EuIr4P4 (P42/nmc)

The starting structure is that of HoRh4B4 (P42/nmc), with Ho replaced by Eu, B replaced by P, and Rh replaced by Ir.

VASP relaxed the atoms and the lattice in PBE+U, with PBE PAW potentials (P, Eu, Ir), a 520 eV cutoff, Gaussian smearing of 0.1 eV, U = 6 eV on Eu f and 4×4×4 k-points along the computed cell's own vectors. The spins are collinear and spin–orbit coupling is left out, so no moment has an orbital part. An atom's moment is the part within a sphere round it, so the atoms' moments needn't add up to the cell's. In a test, a search of spin orders like the one below ended with antiparallel spins for three in four known antiferromagnets, and with parallel ones for seven in eight ferromagnets.

Computing times, on virtual CPUs of a shared Intel Xeon server
Method | k-points | Work | Runs | Total CPU time
PBE+U (VASP) | 4×4×4 | 1 cell of 18 atoms, relaxed | 3 | 11 h
A total includes any relaxation, mostly from another method's geometry, and further runs for band edges, spin states, other properties or references, whose cells and meshes can differ.

The PBE+U formation energy is against the pure elements, each relaxed by the same method, and has no fitted corrections. In a test on known compounds, such values lay typically 0.05 eV per atom from measured enthalpies, and over 0.18 in one case of ten. It doesn't show whether the crystal is stable against other compounds.

The crystal is tetragonal, P42/nmc (No. 137, origin choice 1), with a = 6.166 Å, c = 7.648 Å. These and the sites are of the conventional cell, and the computed one has 18 atoms.

Element | Site | Position | Spin moment in PBE+U (μB)
P | 8g | 0.2742, 0, 0.3111 | 0.00
Eu | 2a | 0, 0, 0 | 6.67
Ir | 8g | 0, 0.2791, 0.3838 | 0.01

Property | Method and value
Net spin moment of the 18-atom cell | PBE+U gives 14.15 μB
Formation energy | PBE+U gives −0.477 eV/atom
Volume | PBE+U gives 16.16 Å³ per atom

In PBE+U the state given has parallel spins, and no gap or one of under 0.1 eV. Its spins started with sizes of 7 μB on Eu. The crystal was first relaxed from a start with parallel spins, and one other pattern of signs was then tried at that geometry. The first state is the one given. The other had antiparallel spins that cancel, and lay within 1 meV per atom of Eu of it, above or below. So small a difference leaves the true order open. The relaxation kept the symmetry of the atoms and their starting spins. Any distortions of under 0.02 Å were then averaged out.